Relaxed structures: Ga2AlAs2Sb

In Ga2AlAs2Sb, one As atom in 12 (site 1 of 4) was replaced by Si or Te. All runs used one cell of 36 atoms, in which the atoms and the lattice relaxed.

Ga2AlAs2Sb (P3m1), relaxed in N12 (VASP):
{"group": "P3m1", "cell": {"a": 4.09, "c": 20.258}, "sites": [["Al", "1a", 0, 0, 0.5007], ["Al", "1a", 0, 0, 0.8184], ["As", "1a", 0, 0, 0.3796], ["As", "1a", 0, 0, 0.6983], ["As", "1b", "1/3", "2/3", 0.2186], ["As", "1b", "1/3", "2/3", 0.5383], ["Ga", "1a", 0, 0, 0.1803], ["Ga", "1b", "1/3", "2/3", 0.3406], ["Ga", "1b", "1/3", "2/3", 0.6599], ["Ga", "1b", "1/3", "2/3", 0.9988], ["Sb", "1a", 0, 0, 0.049], ["Sb", "1b", "1/3", "2/3", 0.8695]]}

Ga2AlAs2Sb (P3m1), relaxed in r2SCAN+SOC (our DFT code):
{"group": "P3m1", "cell": {"a": 4.112, "c": 20.381}, "sites": [["Al", "1a", 0, 0, 0.5003], ["Al", "1a", 0, 0, 0.8191], ["As", "1a", 0, 0, 0.3789], ["As", "1a", 0, 0, 0.6984], ["As", "1b", "1/3", "2/3", 0.2184], ["As", "1b", "1/3", "2/3", 0.5383], ["Ga", "1a", 0, 0, 0.18], ["Ga", "1b", "1/3", "2/3", 0.34], ["Ga", "1b", "1/3", "2/3", 0.6596], ["Ga", "1b", "1/3", "2/3", 0.9995], ["Sb", "1a", 0, 0, 0.0491], ["Sb", "1b", "1/3", "2/3", 0.8705]]}

Si substituting for As (site 1 of 4) in Ga2AlAs2Sb (P3m1), 1 in 12, relaxed in r2SCAN (our DFT code):
{"group": "P31m", "cell": {"a": 7.084, "c": 20.478}, "sites": [["Al", "1a", 0, 0, 0.5011], ["Al", "1a", 0, 0, 0.8167], ["Al", "2b", "1/3", "2/3", 0.5005], ["Al", "2b", "1/3", "2/3", 0.8165], ["As", "1a", 0, 0, 0.3795], ["As", "2b", "1/3", "2/3", 0.3791], ["As", "2b", "1/3", "2/3", 0.697], ["As", "3c", 0, 0.6655, 0.5384], ["As", "3c", 0, 0.6671, 0.2191], ["Ga", "1a", 0, 0, 0.1801], ["Ga", "2b", "1/3", "2/3", 0.1809], ["Ga", "3c", 0, 0.6653, 0.9984], ["Ga", "3c", 0, 0.667, 0.3405], ["Ga", "3c", 0, 0.6765, 0.66], ["Sb", "1a", 0, 0, 0.0496], ["Sb", "2b", "1/3", "2/3", 0.0507], ["Sb", "3c", 0, 0.6665, 0.8708], ["Si", "1a", 0, 0, 0.6986]]}

Si substituting for As (site 1 of 4) in Ga2AlAs2Sb (P3m1), 1 in 12, relaxed in PBEsol (our DFT code):
{"group": "P31m", "cell": {"a": 7.066, "c": 20.432}, "sites": [["Al", "1a", 0, 0, 0.5013], ["Al", "1a", 0, 0, 0.8164], ["Al", "2b", "1/3", "2/3", 0.5005], ["Al", "2b", "1/3", "2/3", 0.8162], ["As", "1a", 0, 0, 0.3795], ["As", "2b", "1/3", "2/3", 0.3789], ["As", "2b", "1/3", "2/3", 0.6964], ["As", "3c", 0, 0.6654, 0.5386], ["As", "3c", 0, 0.6672, 0.2191], ["Ga", "1a", 0, 0, 0.18], ["Ga", "2b", "1/3", "2/3", 0.181], ["Ga", "3c", 0, 0.6651, 0.9984], ["Ga", "3c", 0, 0.6672, 0.3405], ["Ga", "3c", 0, 0.6762, 0.6602], ["Sb", "1a", 0, 0, 0.0498], ["Sb", "2b", "1/3", "2/3", 0.051], ["Sb", "3c", 0, 0.6666, 0.8708], ["Si", "1a", 0, 0, 0.6981]]}

Si substituting for As (site 1 of 4) in Ga2AlAs2Sb (P3m1), 1 in 12, relaxed in N12 (VASP):
{"group": "P31m", "cell": {"a": 7.041, "c": 20.351}, "sites": [["Al", "1a", 0, 0, 0.5017], ["Al", "1a", 0, 0, 0.8161], ["Al", "2b", "1/3", "2/3", 0.5008], ["Al", "2b", "1/3", "2/3", 0.8161], ["As", "1a", 0, 0, 0.3803], ["As", "2b", "1/3", "2/3", 0.3796], ["As", "2b", "1/3", "2/3", 0.6969], ["As", "3c", 0, 0.6654, 0.5383], ["As", "3c", 0, 0.6673, 0.2192], ["Ga", "1a", 0, 0, 0.1799], ["Ga", "2b", "1/3", "2/3", 0.1813], ["Ga", "3c", 0, 0.6651, 0.9979], ["Ga", "3c", 0, 0.6673, 0.3408], ["Ga", "3c", 0, 0.6767, 0.6602], ["Sb", "1a", 0, 0, 0.0494], ["Sb", "2b", "1/3", "2/3", 0.0508], ["Sb", "3c", 0, 0.6668, 0.8698], ["Si", "1a", 0, 0, 0.6986]]}

Si substituting for As (site 1 of 4) in Ga2AlAs2Sb (P3m1), 1 in 12, relaxed in r2SCAN+SOC (our DFT code):
{"group": "P31m", "cell": {"a": 7.085, "c": 20.472}, "sites": [["Al", "1a", 0, 0, 0.5011], ["Al", "1a", 0, 0, 0.8165], ["Al", "2b", "1/3", "2/3", 0.5005], ["Al", "2b", "1/3", "2/3", 0.8163], ["As", "1a", 0, 0, 0.3795], ["As", "2b", "1/3", "2/3", 0.379], ["As", "2b", "1/3", "2/3", 0.6968], ["As", "3c", 0, 0.6655, 0.5384], ["As", "3c", 0, 0.667, 0.219], ["Ga", "1a", 0, 0, 0.18], ["Ga", "2b", "1/3", "2/3", 0.1808], ["Ga", "3c", 0, 0.6653, 0.9987], ["Ga", "3c", 0, 0.667, 0.3404], ["Ga", "3c", 0, 0.6765, 0.6601], ["Sb", "1a", 0, 0, 0.0496], ["Sb", "2b", "1/3", "2/3", 0.0506], ["Sb", "3c", 0, 0.6665, 0.8709], ["Si", "1a", 0, 0, 0.6984]]}

Si substituting for As (site 1 of 4) in Ga2AlAs2Sb (P3m1), 1 in 12, relaxed in HSE06 (our DFT code):
{"group": "P31m", "cell": {"a": 7.101, "c": 20.472}, "sites": [["Al", "1a", 0, 0, 0.5014], ["Al", "1a", 0, 0, 0.8157], ["Al", "2b", "1/3", "2/3", 0.5006], ["Al", "2b", "1/3", "2/3", 0.8158], ["As", "1a", 0, 0, 0.3795], ["As", "2b", "1/3", "2/3", 0.379], ["As", "2b", "1/3", "2/3", 0.6968], ["As", "3c", 0, 0.6654, 0.5384], ["As", "3c", 0, 0.6671, 0.2188], ["Ga", "1a", 0, 0, 0.18], ["Ga", "2b", "1/3", "2/3", 0.1808], ["Ga", "3c", 0, 0.6654, 0.999], ["Ga", "3c", 0, 0.6671, 0.3406], ["Ga", "3c", 0, 0.6762, 0.6604], ["Sb", "1a", 0, 0, 0.0493], ["Sb", "2b", "1/3", "2/3", 0.0503], ["Sb", "3c", 0, 0.6667, 0.8713], ["Si", "1a", 0, 0, 0.6981]]}

Si substituting for As (site 1 of 4) in Ga2AlAs2Sb (P3m1), 1 in 12, relaxed in LDA (CP2K):
{"group": "P31m", "cell": {"a": 7.017, "c": 20.249}, "sites": [["Al", "1a", 0, 0, 0.5013], ["Al", "1a", 0, 0, 0.8174], ["Al", "2b", "1/3", "2/3", 0.5007], ["Al", "2b", "1/3", "2/3", 0.8171], ["As", "1a", 0, 0, 0.3794], ["As", "2b", "1/3", "2/3", 0.379], ["As", "2b", "1/3", "2/3", 0.6969], ["As", "3c", 0, 0.6656, 0.5386], ["As", "3c", 0, 0.667, 0.2187], ["Ga", "1a", 0, 0, 0.1796], ["Ga", "2b", "1/3", "2/3", 0.1803], ["Ga", "3c", 0, 0.6653, 0.9984], ["Ga", "3c", 0, 0.667, 0.3403], ["Ga", "3c", 0, 0.6766, 0.6606], ["Sb", "1a", 0, 0, 0.0493], ["Sb", "2b", "1/3", "2/3", 0.0504], ["Sb", "3c", 0, 0.6667, 0.8705], ["Si", "1a", 0, 0, 0.6988]]}

Te substituting for As (site 1 of 4) in Ga2AlAs2Sb (P3m1), 1 in 12, relaxed in r2SCAN (our DFT code):
{"group": "P31m", "cell": {"a": 7.203, "c": 20.372}, "sites": [["Al", "1a", 0, 0, 0.4999], ["Al", "1a", 0, 0, 0.8293], ["Al", "2b", "1/3", "2/3", 0.4968], ["Al", "2b", "1/3", "2/3", 0.8214], ["As", "1a", 0, 0, 0.3784], ["As", "2b", "1/3", "2/3", 0.3763], ["As", "2b", "1/3", "2/3", 0.6997], ["As", "3c", 0, 0.6637, 0.5355], ["As", "3c", 0, 0.6673, 0.2177], ["Ga", "1a", 0, 0, 0.1809], ["Ga", "2b", "1/3", "2/3", 0.182], ["Ga", "3c", 0, 0.635, 0.6552], ["Ga", "3c", 0, 0.6651, 0.0028], ["Ga", "3c", 0, 0.6675, 0.3394], ["Sb", "1a", 0, 0, 0.0491], ["Sb", "2b", "1/3", "2/3", 0.0506], ["Sb", "3c", 0, 0.6623, 0.8721], ["Te", "1a", 0, 0, 0.697]]}

Te substituting for As (site 1 of 4) in Ga2AlAs2Sb (P3m1), 1 in 12, relaxed in PBEsol (our DFT code):
{"group": "P31m", "cell": {"a": 7.187, "c": 20.315}, "sites": [["Al", "1a", 0, 0, 0.5], ["Al", "1a", 0, 0, 0.8293], ["Al", "2b", "1/3", "2/3", 0.4968], ["Al", "2b", "1/3", "2/3", 0.8214], ["As", "1a", 0, 0, 0.3782], ["As", "2b", "1/3", "2/3", 0.3759], ["As", "2b", "1/3", "2/3", 0.6995], ["As", "3c", 0, 0.664, 0.5351], ["As", "3c", 0, 0.6675, 0.2176], ["Ga", "1a", 0, 0, 0.1809], ["Ga", "2b", "1/3", "2/3", 0.1822], ["Ga", "3c", 0, 0.6361, 0.655], ["Ga", "3c", 0, 0.6651, 0.003], ["Ga", "3c", 0, 0.6676, 0.3396], ["Sb", "1a", 0, 0, 0.0493], ["Sb", "2b", "1/3", "2/3", 0.0509], ["Sb", "3c", 0, 0.662, 0.8724], ["Te", "1a", 0, 0, 0.6967]]}

Te substituting for As (site 1 of 4) in Ga2AlAs2Sb (P3m1), 1 in 12, relaxed in N12 (VASP):
{"group": "P31m", "cell": {"a": 7.166, "c": 20.249}, "sites": [["Al", "1a", 0, 0, 0.4998], ["Al", "1a", 0, 0, 0.8284], ["Al", "2b", "1/3", "2/3", 0.4973], ["Al", "2b", "1/3", "2/3", 0.8211], ["As", "1a", 0, 0, 0.3787], ["As", "2b", "1/3", "2/3", 0.377], ["As", "2b", "1/3", "2/3", 0.6997], ["As", "3c", 0, 0.664, 0.5348], ["As", "3c", 0, 0.6676, 0.2181], ["Ga", "1a", 0, 0, 0.1807], ["Ga", "2b", "1/3", "2/3", 0.1827], ["Ga", "3c", 0, 0.6359, 0.6549], ["Ga", "3c", 0, 0.6647, 0.0026], ["Ga", "3c", 0, 0.6673, 0.3403], ["Sb", "1a", 0, 0, 0.0487], ["Sb", "2b", "1/3", "2/3", 0.0508], ["Sb", "3c", 0, 0.6624, 0.8713], ["Te", "1a", 0, 0, 0.6967]]}

Te substituting for As (site 1 of 4) in Ga2AlAs2Sb (P3m1), 1 in 12, relaxed in r2SCAN+SOC (our DFT code):
{"group": "P31m", "cell": {"a": 7.202, "c": 20.374}, "sites": [["Al", "1a", 0, 0, 0.4998], ["Al", "1a", 0, 0, 0.8296], ["Al", "2b", "1/3", "2/3", 0.4968], ["Al", "2b", "1/3", "2/3", 0.8214], ["As", "1a", 0, 0, 0.3784], ["As", "2b", "1/3", "2/3", 0.3763], ["As", "2b", "1/3", "2/3", 0.6997], ["As", "3c", 0, 0.6638, 0.5354], ["As", "3c", 0, 0.6674, 0.2177], ["Ga", "1a", 0, 0, 0.1809], ["Ga", "2b", "1/3", "2/3", 0.182], ["Ga", "3c", 0, 0.6354, 0.6552], ["Ga", "3c", 0, 0.6651, 0.0028], ["Ga", "3c", 0, 0.6675, 0.3393], ["Sb", "1a", 0, 0, 0.0491], ["Sb", "2b", "1/3", "2/3", 0.0506], ["Sb", "3c", 0, 0.6621, 0.8721], ["Te", "1a", 0, 0, 0.6973]]}

Te substituting for As (site 1 of 4) in Ga2AlAs2Sb (P3m1), 1 in 12, relaxed in HSE06 (our DFT code):
{"group": "P31m", "cell": {"a": 7.205, "c": 20.404}, "sites": [["Al", "1a", 0, 0, 0.4998], ["Al", "1a", 0, 0, 0.8299], ["Al", "2b", "1/3", "2/3", 0.4971], ["Al", "2b", "1/3", "2/3", 0.8214], ["As", "1a", 0, 0, 0.3786], ["As", "2b", "1/3", "2/3", 0.3766], ["As", "2b", "1/3", "2/3", 0.6999], ["As", "3c", 0, 0.6643, 0.5353], ["As", "3c", 0, 0.6674, 0.2178], ["Ga", "1a", 0, 0, 0.1802], ["Ga", "2b", "1/3", "2/3", 0.1814], ["Ga", "3c", 0, 0.6374, 0.6554], ["Ga", "3c", 0, 0.6651, 0.0024], ["Ga", "3c", 0, 0.6675, 0.3396], ["Sb", "1a", 0, 0, 0.0487], ["Sb", "2b", "1/3", "2/3", 0.0502], ["Sb", "3c", 0, 0.6618, 0.8719], ["Te", "1a", 0, 0, 0.6985]]}

Te substituting for As (site 1 of 4) in Ga2AlAs2Sb (P3m1), 1 in 12, relaxed in LDA (CP2K):
{"group": "P31m", "cell": {"a": 7.133, "c": 20.157}, "sites": [["Al", "1a", 0, 0, 0.5], ["Al", "1a", 0, 0, 0.8296], ["Al", "2b", "1/3", "2/3", 0.4968], ["Al", "2b", "1/3", "2/3", 0.822], ["As", "1a", 0, 0, 0.3782], ["As", "2b", "1/3", "2/3", 0.376], ["As", "2b", "1/3", "2/3", 0.7001], ["As", "3c", 0, 0.6639, 0.5352], ["As", "3c", 0, 0.6674, 0.2174], ["Ga", "1a", 0, 0, 0.1805], ["Ga", "2b", "1/3", "2/3", 0.1818], ["Ga", "3c", 0, 0.6361, 0.6553], ["Ga", "3c", 0, 0.6651, 0.0029], ["Ga", "3c", 0, 0.6676, 0.3394], ["Sb", "1a", 0, 0, 0.049], ["Sb", "2b", "1/3", "2/3", 0.0505], ["Sb", "3c", 0, 0.6624, 0.8722], ["Te", "1a", 0, 0, 0.697]]}
